Relaxed structures: Mo2S3Te

In Mo2S3Te, one Mo atom in 8 (site 4 of 4) was replaced by Fe, In or Bi. All runs used one cell of 24 atoms, in which the atoms and the lattice relaxed.

Mo2S3Te (Pmm2), relaxed in r2SCAN+rVV10:
{"group": "Pmm2", "cell": {"a": 3.261, "b": 13.146, "c": 5.62}, "sites": [["Mo", "1a", 0, 0, 0.6516], ["Mo", "1b", 0, 0.5, 0.3352], ["Mo", "1c", 0.5, 0, 0.1765], ["Mo", "1d", 0.5, 0.5, 0.836], ["S", "2g", 0, 0.118, 0.3292], ["S", "2g", 0, 0.3837, 0.6684], ["S", "2h", 0.5, 0.3832, 0.1699], ["Te", "2h", 0.5, 0.1431, 0.8328]]}

Mo2S3Te (Pmm2), relaxed in rVV10:
{"group": "Pmm2", "cell": {"a": 3.308, "b": 13.14, "c": 5.695}, "sites": [["Mo", "1a", 0, 0, 0.6522], ["Mo", "1b", 0, 0.5, 0.3344], ["Mo", "1c", 0.5, 0, 0.1774], ["Mo", "1d", 0.5, 0.5, 0.8354], ["S", "2g", 0, 0.1197, 0.3298], ["S", "2g", 0, 0.3822, 0.6677], ["S", "2h", 0.5, 0.3816, 0.1694], ["Te", "2h", 0.5, 0.1457, 0.8334]]}

Fe substituting for Mo (site 4 of 4) in Mo2S3Te (Pmm2), 1 in 8, spin-polarized, relaxed in r2SCAN+rVV10:
{"group": "Amm2", "cell": {"a": 12.975, "b": 6.546, "c": 11.269}, "sites": [["Fe", "2b", 0.5, 0, 0.8342], ["Mo", "2a", 0, 0, 0.1721], ["Mo", "2a", 0, 0, 0.6721], ["Mo", "2b", 0.5, 0, 0.3344], ["Mo", "4d", 0, 0.2499, 0.4095], ["Mo", "4e", 0.5, 0.249, 0.0843], ["S", "4c", 0.1192, 0, 0.8333], ["S", "4c", 0.1193, 0, 0.3332], ["S", "4c", 0.3826, 0, 0.1681], ["S", "4c", 0.3859, 0, 0.6706], ["S", "8f", 0.3853, 0.246, 0.9159], ["Te", "8f", 0.1448, 0.2498, 0.5814]]}

Fe substituting for Mo (site 4 of 4) in Mo2S3Te (Pmm2), 1 in 8, spin-polarized, relaxed in rVV10:
{"group": "Amm2", "cell": {"a": 12.956, "b": 6.638, "c": 11.412}, "sites": [["Fe", "2b", 0.5, 0, 0.8344], ["Mo", "2a", 0, 0, 0.1711], ["Mo", "2a", 0, 0, 0.6714], ["Mo", "2b", 0.5, 0, 0.3351], ["Mo", "4d", 0, 0.25, 0.4084], ["Mo", "4e", 0.5, 0.2484, 0.0855], ["S", "4c", 0.1211, 0, 0.8325], ["S", "4c", 0.1211, 0, 0.3322], ["S", "4c", 0.3805, 0, 0.1692], ["S", "4c", 0.3852, 0, 0.6731], ["S", "8f", 0.3845, 0.2434, 0.916], ["Te", "8f", 0.1476, 0.2495, 0.5805]]}

In substituting for Mo (site 4 of 4) in Mo2S3Te (Pmm2), 1 in 8, relaxed in r2SCAN+rVV10:
{"group": "Amm2", "cell": {"a": 12.85, "b": 6.694, "c": 11.549}, "sites": [["In", "2b", 0.5, 0, 0.833], ["Mo", "2a", 0, 0, 0.1766], ["Mo", "2a", 0, 0, 0.6762], ["Mo", "2b", 0.5, 0, 0.336], ["Mo", "4d", 0, 0.2499, 0.4104], ["Mo", "4e", 0.5, 0.2442, 0.5795], ["S", "4c", 0.1189, 0, 0.8359], ["S", "4c", 0.119, 0, 0.3359], ["S", "4c", 0.3793, 0, 0.6553], ["S", "4c", 0.3854, 0, 0.1652], ["S", "8f", 0.3785, 0.2342, 0.4197], ["Te", "8f", 0.1429, 0.2499, 0.0838]]}

In substituting for Mo (site 4 of 4) in Mo2S3Te (Pmm2), 1 in 8, relaxed in rVV10:
{"group": "Amm2", "cell": {"a": 12.873, "b": 6.798, "c": 11.709}, "sites": [["In", "2b", 0.5, 0, 0.8327], ["Mo", "2a", 0, 0, 0.1777], ["Mo", "2a", 0, 0, 0.6773], ["Mo", "2b", 0.5, 0, 0.335], ["Mo", "4d", 0, 0.2499, 0.4111], ["Mo", "4e", 0.5, 0.2442, 0.5784], ["S", "4c", 0.1203, 0, 0.8369], ["S", "4c", 0.1203, 0, 0.3369], ["S", "4c", 0.3781, 0, 0.6541], ["S", "4c", 0.3842, 0, 0.1641], ["S", "8f", 0.3769, 0.2332, 0.4187], ["Te", "8f", 0.145, 0.2498, 0.0848]]}

Bi substituting for Mo (site 4 of 4) in Mo2S3Te (Pmm2), 1 in 8, spin-polarized, relaxed in r2SCAN+rVV10:
{"group": "Amm2", "cell": {"a": 12.858, "b": 6.756, "c": 11.659}, "sites": [["Bi", "2b", 0.5, 0, 0.8333], ["Mo", "2a", 0, 0, 0.178], ["Mo", "2a", 0, 0, 0.6775], ["Mo", "2b", 0.5, 0, 0.335], ["Mo", "4d", 0, 0.2499, 0.4107], ["Mo", "4e", 0.5, 0.2405, 0.5783], ["S", "4c", 0.1184, 0, 0.8367], ["S", "4c", 0.1184, 0, 0.3367], ["S", "4c", 0.3783, 0, 0.6498], ["S", "4c", 0.3864, 0, 0.1636], ["S", "8f", 0.3775, 0.2254, 0.4215], ["Te", "8f", 0.1414, 0.2497, 0.0846]]}

Bi substituting for Mo (site 4 of 4) in Mo2S3Te (Pmm2), 1 in 8, spin-polarized, relaxed in rVV10:
{"group": "Amm2", "cell": {"a": 12.865, "b": 6.861, "c": 11.832}, "sites": [["Bi", "2b", 0.5, 0, 0.8326], ["Mo", "2a", 0, 0, 0.1788], ["Mo", "2a", 0, 0, 0.6782], ["Mo", "2b", 0.5, 0, 0.3354], ["Mo", "4d", 0, 0.2498, 0.4108], ["Mo", "4e", 0.5, 0.2412, 0.5776], ["S", "4c", 0.1199, 0, 0.8372], ["S", "4c", 0.12, 0, 0.3373], ["S", "4c", 0.3765, 0, 0.6482], ["S", "4c", 0.3851, 0, 0.1636], ["S", "8f", 0.3755, 0.2244, 0.4213], ["Te", "8f", 0.1436, 0.2495, 0.0851]]}
